Relaxed structures: Fe2Co3Ni3

Biaxial strain was applied to Fe2Co3Ni3 in the (001) plane. Positive strain is tensile. The atoms and the rest of the lattice relaxed, so that the only stress is the imposed one.

Fe2Co3Ni3 (P-4m2), +0.75% biaxial strain in the (001) plane, spin-polarized, relaxed in PBEsol (VASP):
{"group": "P-4m2", "cell": {"a": 3.53, "c": 6.825}, "sites": [["Co", "1b", 0.5, 0.5, 0], ["Co", "2g", 0, 0.5, 0.7517], ["Fe", "1a", 0, 0, 0], ["Fe", "1d", 0, 0, 0.5], ["Ni", "1c", 0.5, 0.5, 0.5], ["Ni", "2g", 0, 0.5, 0.2514]]}

Fe2Co3Ni3 (P-4m2), +1.5% biaxial strain in the (001) plane, spin-polarized, relaxed in PBEsol (VASP):
{"group": "P-4m2", "cell": {"a": 3.556, "c": 6.761}, "sites": [["Co", "1b", 0.5, 0.5, 0], ["Co", "2g", 0, 0.5, 0.7519], ["Fe", "1a", 0, 0, 0], ["Fe", "1d", 0, 0, 0.5], ["Ni", "1c", 0.5, 0.5, 0.5], ["Ni", "2g", 0, 0.5, 0.2514]]}

Fe2Co3Ni3 (P-4m2), +2.25% biaxial strain in the (001) plane, spin-polarized, relaxed in PBEsol (VASP):
{"group": "P-4m2", "cell": {"a": 3.582, "c": 6.697}, "sites": [["Co", "1b", 0.5, 0.5, 0], ["Co", "2g", 0, 0.5, 0.752], ["Fe", "1a", 0, 0, 0], ["Fe", "1d", 0, 0, 0.5], ["Ni", "1c", 0.5, 0.5, 0.5], ["Ni", "2g", 0, 0.5, 0.2514]]}

Fe2Co3Ni3 (P-4m2), +2.25% biaxial strain in the (001) plane, other dimensions held, spin-polarized, relaxed in PBEsol (VASP):
{"group": "P-4m2", "cell": {"a": 3.582, "c": 6.888}, "sites": [["Co", "1b", 0.5, 0.5, 0], ["Co", "2g", 0, 0.5, 0.752], ["Fe", "1a", 0, 0, 0], ["Fe", "1d", 0, 0, 0.5], ["Ni", "1c", 0.5, 0.5, 0.5], ["Ni", "2g", 0, 0.5, 0.2514]]}
